Relaxed structures: Fe3Ni4

The amount of Ga in Fe3Ni4 was varied, by putting it in place of one Fe atom (site 2 of 2) in cells of 28 and 14 atoms. In each cell the atoms and the lattice relaxed.

Ga substituting for Fe (site 2 of 2) in Fe3Ni4 (R-3m), 8.33% Ga, spin-polarized, relaxed in PBEsol:
{"group": "R3m", "cell": {"a": 4.949, "c": 42.614}, "sites": [["Fe", "3a", 0, 0, 0.0004], ["Fe", "3a", 0, 0, 0.5711], ["Fe", "9b", 0.0002, 0.5001, 0.571], ["Fe", "9b", 0.0008, 0.5004, 0.4291], ["Fe", "9b", 0.1667, 0.3335, 0.3331], ["Ga", "3a", 0, 0, 0.4285], ["Ni", "3a", 0, 0, 0.1431], ["Ni", "3a", 0, 0, 0.2854], ["Ni", "3a", 0, 0, 0.714], ["Ni", "3a", 0, 0, 0.8573], ["Ni", "9b", 0.003, 0.5015, 0.714], ["Ni", "9b", 0.1667, 0.3335, 0.6189], ["Ni", "9b", 0.1668, 0.3335, 0.1908], ["Ni", "9b", 0.1681, 0.3361, 0.4765]]}

Ga substituting for Fe (site 2 of 2) in Fe3Ni4 (R-3m), 16.7% Ga, spin-polarized, relaxed in PBEsol:
14
Lattice="-2.4978 0 0 1.2489 2.1632 0 1.2489 0.7211 -28.2223" pbc="T T T"
Ni 0 1.442 -26.199
Fe 1.249 2.163 -24.171
Ni -1.249 0.721 -22.178
Ni 0 1.442 -20.154
Fe 1.249 2.163 -18.162
Ni -1.249 0.721 -16.133
Fe 0 1.442 -14.114
Ni 1.249 2.163 -12.103
Ga -1.249 0.721 -10.068
Ni 0 1.442 -8.057
Ni 1.249 2.163 -6.038
Fe -1.249 0.721 -4.05
Ni 0 1.442 -2.02
Fe 0 0 0.001
